Orthorhombic ZnAl4 from first principles

ZnAl4 was built from PdAl4 (Ccce; itself made from PtSn4 by substitution) by replacing Pd by Co, then replacing Co by Pt, then replacing Pt by Zn.

Structure relaxed by PBEsol in our DFT code. Relaxed separately: the machine-learned potential PET-OMAD-S.

Computing times, on virtual CPUs of a shared Intel Xeon (Granite Rapids) server
Method | k-points | One run
PBEsol (our DFT code) | 7×7×6 | 65 s on 1 CPU
r2SCAN (VASP) | 7×7×6 | not given
PET-OMAD-S | n/a | under 1 s on 1 CPU
One run is the wall time to compute the 10-atom cell from scratch, at fixed geometry with those k-points, plus any analysis of its bands, orbitals and charges, which differs between methods.

A machine-learned potential finds that this structure, once disturbed, distorts and gains at least 111 meV per atom. The density of states is a broadened average over interpolated bands, and can be 20% or more from the value at the Fermi level itself. A review of the runs doubts the density of states, as the k-mesh, or the interpolation on it, may be too coarse.

Orthorhombic, Ccce (No. 68, origin choice 1), with a = 5.631 Å, b = 11.236 Å, c = 5.515 Å
Al 16i (0.173, 0.1384, 0.185)
Zn 4b (0, 0, 1/2)

Method | Formation energy (eV/atom) | Volume per atom (Å³) | Density of states at E_F (states/eV per atom) | Highest phonon at Γ (cm⁻¹)
PBEsol | 0.134 | 17.45 | 0.38 | 323
PET-OMAD-S | 0.115 | 17.48 | n/a | 322

It has no band gap in PBEsol, and the states at the Fermi level are mainly Al p and Al s. Local-orbital vdW-DF in the program SIESTA disagrees on the volume per atom, giving 19.10 Å³.

At 0 K, PBEsol finds it unstable, with imaginary vibration at the zone centre (down to 37i cm⁻¹). In PBEsol it is unstable against its elements.